Relaxed structures: TaB2

A uniaxial stress strained TaB2 along [11-20]. Positive strain is tensile. The atoms and the rest of the lattice relaxed, so that the only stress is the imposed one.

TaB2 (P6/mmm), relaxed in optB88-vdW (SIESTA):
{"group": "P6/mmm", "cell": {"a": 3.101, "c": 3.351}, "sites": [["B", "2d", "1/3", "2/3", 0.5], ["Ta", "1a", 0, 0, 0]]}

TaB2 (P6/mmm), +1.2% uniaxial strain along [11-20], relaxed in r2SCAN (VASP):
{"group": "Cmmm", "cell": {"a": 3.129, "b": 5.352, "c": 3.295}, "sites": [["B", "4j", 0, 0.3336, 0.5], ["Ta", "2a", 0, 0, 0]]}

TaB2 (P6/mmm), +1.2% uniaxial strain along [11-20], relaxed in PBEsol (VASP):
{"group": "Cmmm", "cell": {"a": 3.124, "b": 5.344, "c": 3.271}, "sites": [["B", "4j", 0, 0.3335, 0.5], ["Ta", "2a", 0, 0, 0]]}

TaB2 (P6/mmm), +1.2% uniaxial strain along [11-20], relaxed in MS2 (VASP):
{"group": "Cmmm", "cell": {"a": 3.102, "b": 5.304, "c": 3.32}, "sites": [["B", "4j", 0, 0.3335, 0.5], ["Ta", "2a", 0, 0, 0]]}

TaB2 (P6/mmm), +2.4% uniaxial strain along [11-20], relaxed in r2SCAN (VASP):
{"group": "Cmmm", "cell": {"a": 3.166, "b": 5.346, "c": 3.278}, "sites": [["B", "4j", 0, 0.3339, 0.5], ["Ta", "2a", 0, 0, 0]]}

TaB2 (P6/mmm), +2.4% uniaxial strain along [11-20], relaxed in PBEsol (VASP):
{"group": "Cmmm", "cell": {"a": 3.161, "b": 5.338, "c": 3.256}, "sites": [["B", "4j", 0, 0.3338, 0.5], ["Ta", "2a", 0, 0, 0]]}

TaB2 (P6/mmm), +2.4% uniaxial strain along [11-20], relaxed in MS2 (VASP):
{"group": "Cmmm", "cell": {"a": 3.139, "b": 5.299, "c": 3.303}, "sites": [["B", "4j", 0, 0.3338, 0.5], ["Ta", "2a", 0, 0, 0]]}

TaB2 (P6/mmm), +3.6% uniaxial strain along [11-20], relaxed in r2SCAN (VASP):
{"group": "Cmmm", "cell": {"a": 3.203, "b": 5.337, "c": 3.265}, "sites": [["B", "4j", 0, 0.3343, 0.5], ["Ta", "2a", 0, 0, 0]]}

TaB2 (P6/mmm), +3.6% uniaxial strain along [11-20], relaxed in PBEsol (VASP):
{"group": "Cmmm", "cell": {"a": 3.199, "b": 5.33, "c": 3.242}, "sites": [["B", "4j", 0, 0.3341, 0.5], ["Ta", "2a", 0, 0, 0]]}

TaB2 (P6/mmm), +3.6% uniaxial strain along [11-20], relaxed in WC (GPAW):
{"group": "Cmmm", "cell": {"a": 3.198, "b": 5.327, "c": 3.252}, "sites": [["B", "4j", 0, 0.3341, 0.5], ["Ta", "2a", 0, 0, 0]]}

TaB2 (P6/mmm), +3.6% uniaxial strain along [11-20], relaxed in MS2 (VASP):
{"group": "Cmmm", "cell": {"a": 3.175, "b": 5.295, "c": 3.285}, "sites": [["B", "4j", 0, 0.3342, 0.5], ["Ta", "2a", 0, 0, 0]]}

TaB2 (P6/mmm), +3.6% uniaxial strain along [11-20], relaxed in optB88-vdW (SIESTA):
{"group": "Cmmm", "cell": {"a": 3.213, "b": 5.356, "c": 3.3}, "sites": [["B", "4j", 0, 0.3343, 0.5], ["Ta", "2a", 0, 0, 0]]}

TaB2 (P6/mmm), +3.6% uniaxial strain along [11-20], other dimensions held, relaxed in r2SCAN (VASP):
{"group": "Cmmm", "cell": {"a": 3.203, "b": 5.355, "c": 3.314}, "sites": [["B", "4j", 0, 0.3342, 0.5], ["Ta", "2a", 0, 0, 0]]}

TaB2 (P6/mmm), +3.6% uniaxial strain along [11-20], other dimensions held, relaxed in PBEsol (VASP):
{"group": "Cmmm", "cell": {"a": 3.199, "b": 5.347, "c": 3.289}, "sites": [["B", "4j", 0, 0.334, 0.5], ["Ta", "2a", 0, 0, 0]]}

TaB2 (P6/mmm), +3.6% uniaxial strain along [11-20], other dimensions held, relaxed in MS2 (VASP):
{"group": "Cmmm", "cell": {"a": 3.175, "b": 5.309, "c": 3.336}, "sites": [["B", "4j", 0, 0.334, 0.5], ["Ta", "2a", 0, 0, 0]]}
